Relaxed structures: Rb4AuBr3

One point defect at a time was put into Rb4AuBr3: Au-on-Br antisite (site 2 of 2); Au vacancy; Rb interstitial. The perfect cell has 32 atoms. Its lattice was held, and the atoms relaxed.

Rb4AuBr3 (Cmmm), relaxed in r2SCAN+rVV10:
{"group": "Cmmm", "cell": {"a": 9.708, "b": 13.7, "c": 4.833}, "sites": [["Au", "2c", 0, 0.5, 0.5], ["Br", "2d", 0, 0, 0.5], ["Br", "4e", 0.25, 0.25, 0], ["Rb", "4g", 0.2483, 0, 0], ["Rb", "4j", 0, 0.2494, 0.5]]}

A neutral Au-on-Br antisite (site 2 of 2) in Rb4AuBr3 (Cmmm), 32-atom cell, relaxed in r2SCAN:
{"group": "C2/m", "cell": {"a": 17.004, "b": 19.583, "c": 9.829, "beta": 125.31}, "sites": [["Au", "2d", 0, 0.5, 0.5], ["Au", "8j", 0.2493, 0.3753, 0.4997], ["Br", "2a", 0, 0, 0], ["Br", "2b", 0, 0.5, 0], ["Br", "2c", 0, 0, 0.5], ["Br", "4g", 0, 0.2493, 0], ["Br", "4h", 0, 0.25, 0.5], ["Br", "8j", 0.2496, 0.1251, 0.9991], ["Rb", "4i", 0.2485, 0, 0.2454], ["Rb", "4i", 0.2497, 0.5, 0.2479], ["Rb", "8j", 0.0004, 0.1249, 0.7499], ["Rb", "8j", 0.0014, 0.3743, 0.7529], ["Rb", "8j", 0.2498, 0.2502, 0.7516]]}

A neutral Au-on-Br antisite (site 2 of 2) in Rb4AuBr3 (Cmmm), 32-atom cell, relaxed in PBEsol:
{"group": "C2/m", "cell": {"a": 16.802, "b": 19.35, "c": 9.713, "beta": 125.32}, "sites": [["Au", "2b", 0, 0.5, 0], ["Au", "8j", 0.2493, 0.3753, 0.4988], ["Br", "2a", 0, 0, 0], ["Br", "2c", 0, 0, 0.5], ["Br", "2d", 0, 0.5, 0.5], ["Br", "4g", 0, 0.25, 0], ["Br", "4h", 0, 0.2494, 0.5], ["Br", "8j", 0.2496, 0.1251, 0.0001], ["Rb", "4i", 0.2484, 0, 0.7518], ["Rb", "4i", 0.2497, 0.5, 0.7516], ["Rb", "8j", 0.0004, 0.1249, 0.7508], ["Rb", "8j", 0.0015, 0.3742, 0.75], ["Rb", "8j", 0.2497, 0.2502, 0.2478]]}

A neutral Au-on-Br antisite (site 2 of 2) in Rb4AuBr3 (Cmmm), 32-atom cell, relaxed in r2SCAN+rVV10:
{"group": "C2/m", "cell": {"a": 16.791, "b": 19.333, "c": 9.708, "beta": 125.32}, "sites": [["Au", "2d", 0, 0.5, 0.5], ["Au", "8j", 0.2491, 0.3754, 0.4996], ["Br", "2a", 0, 0, 0], ["Br", "2b", 0, 0.5, 0], ["Br", "2c", 0, 0, 0.5], ["Br", "4g", 0, 0.2495, 0], ["Br", "4h", 0, 0.25, 0.5], ["Br", "8j", 0.2495, 0.1252, 0.9991], ["Rb", "4i", 0.2488, 0, 0.246], ["Rb", "4i", 0.2498, 0.5, 0.2483], ["Rb", "8j", 0, 0.1249, 0.7497], ["Rb", "8j", 0.0013, 0.3744, 0.7524], ["Rb", "8j", 0.2498, 0.2501, 0.7511]]}

A neutral Au vacancy in Rb4AuBr3 (Cmmm), 32-atom cell, spin-polarized, relaxed in r2SCAN:
{"group": "Immm", "cell": {"a": 9.829, "b": 13.875, "c": 19.583}, "sites": [["Au", "2b", 0, 0.5, 0.5], ["Au", "4j", 0, 0.5, 0.2496], ["Br", "2a", 0, 0, 0], ["Br", "2c", 0, 0, 0.5], ["Br", "4i", 0, 0, 0.25], ["Br", "16o", 0.2498, 0.25, 0.3751], ["Rb", "4g", 0, 0.2491, 0], ["Rb", "4h", 0, 0.2497, 0.5], ["Rb", "8l", 0, 0.2497, 0.2499], ["Rb", "8m", 0.2472, 0, 0.3747], ["Rb", "8m", 0.2484, 0, 0.125]]}

A neutral Au vacancy in Rb4AuBr3 (Cmmm), 32-atom cell, spin-polarized, relaxed in PBEsol:
{"group": "Immm", "cell": {"a": 9.713, "b": 13.71, "c": 19.35}, "sites": [["Au", "2b", 0, 0.5, 0.5], ["Au", "4j", 0, 0.5, 0.2491], ["Br", "2a", 0, 0, 0], ["Br", "2c", 0, 0, 0.5], ["Br", "4i", 0, 0, 0.2493], ["Br", "16o", 0.2499, 0.2505, 0.1247], ["Rb", "4g", 0, 0.2477, 0], ["Rb", "4h", 0, 0.2498, 0.5], ["Rb", "8l", 0, 0.25, 0.2498], ["Rb", "8m", 0.2456, 0, 0.3738], ["Rb", "8m", 0.2489, 0, 0.1249]]}

A neutral Au vacancy in Rb4AuBr3 (Cmmm), 32-atom cell, spin-polarized, relaxed in r2SCAN+rVV10:
{"group": "Immm", "cell": {"a": 9.708, "b": 13.7, "c": 19.333}, "sites": [["Au", "2b", 0, 0.5, 0.5], ["Au", "4j", 0, 0.5, 0.25], ["Br", "2a", 0, 0, 0], ["Br", "2c", 0, 0, 0.5], ["Br", "4i", 0, 0, 0.2504], ["Br", "16o", 0.2498, 0.2502, 0.375], ["Rb", "4g", 0, 0.2499, 0], ["Rb", "4h", 0, 0.2501, 0.5], ["Rb", "8l", 0, 0.2497, 0.25], ["Rb", "8m", 0.2485, 0, 0.1251], ["Rb", "8m", 0.2486, 0, 0.3751]]}

A neutral Rb interstitial in Rb4AuBr3 (Cmmm), 32-atom cell, spin-polarized, relaxed in r2SCAN:
{"group": "Imm2", "cell": {"a": 9.829, "b": 19.583, "c": 13.875}, "sites": [["Au", "4d", 0, 0.1253, 0.505], ["Au", "4d", 0, 0.3709, 0.4969], ["Br", "4c", 0.2285, 0, 0.7483], ["Br", "4c", 0.2361, 0, 0.2631], ["Br", "4d", 0, 0.1298, 0.0049], ["Br", "4d", 0, 0.3764, 0.9963], ["Br", "8e", 0.2401, 0.2574, 0.7426], ["Rb", "2b", 0, 0.5, 0.3658], ["Rb", "4c", 0.2249, 0, 0.0238], ["Rb", "4c", 0.2478, 0, 0.5044], ["Rb", "4d", 0, 0.1261, 0.2578], ["Rb", "4d", 0, 0.1312, 0.753], ["Rb", "4d", 0, 0.3496, 0.2334], ["Rb", "4d", 0, 0.384, 0.7467], ["Rb", "8e", 0.2488, 0.2485, 0.493]]}

A neutral Rb interstitial in Rb4AuBr3 (Cmmm), 32-atom cell, spin-polarized, relaxed in PBEsol:
{"group": "Imm2", "cell": {"a": 9.713, "b": 19.35, "c": 13.71}, "sites": [["Au", "4d", 0, 0.126, 0.5045], ["Au", "4d", 0, 0.3723, 0.4976], ["Br", "4c", 0.2269, 0, 0.7483], ["Br", "4c", 0.238, 0, 0.2623], ["Br", "4d", 0, 0.1296, 0.005], ["Br", "4d", 0, 0.3762, 0.9968], ["Br", "8e", 0.24, 0.2578, 0.7429], ["Rb", "2b", 0, 0.5, 0.3632], ["Rb", "4c", 0.2245, 0, 0.0237], ["Rb", "4c", 0.2474, 0, 0.5046], ["Rb", "4d", 0, 0.1255, 0.258], ["Rb", "4d", 0, 0.1313, 0.7525], ["Rb", "4d", 0, 0.3479, 0.233], ["Rb", "4d", 0, 0.3835, 0.748], ["Rb", "8e", 0.2488, 0.2488, 0.4932]]}

A neutral Rb interstitial in Rb4AuBr3 (Cmmm), 32-atom cell, spin-polarized, relaxed in r2SCAN+rVV10:
{"group": "Imm2", "cell": {"a": 9.708, "b": 19.333, "c": 13.7}, "sites": [["Au", "4d", 0, 0.1252, 0.5055], ["Au", "4d", 0, 0.3692, 0.4978], ["Br", "4c", 0.2289, 0, 0.7488], ["Br", "4c", 0.2354, 0, 0.263], ["Br", "4d", 0, 0.1305, 0.0048], ["Br", "4d", 0, 0.3772, 0.9956], ["Br", "8e", 0.2398, 0.2571, 0.7419], ["Rb", "2b", 0, 0.5, 0.3687], ["Rb", "4c", 0.2244, 0, 0.023], ["Rb", "4c", 0.247, 0, 0.5047], ["Rb", "4d", 0, 0.1269, 0.2578], ["Rb", "4d", 0, 0.1313, 0.7532], ["Rb", "4d", 0, 0.3516, 0.2338], ["Rb", "4d", 0, 0.3843, 0.7465], ["Rb", "8e", 0.2495, 0.2476, 0.4925]]}
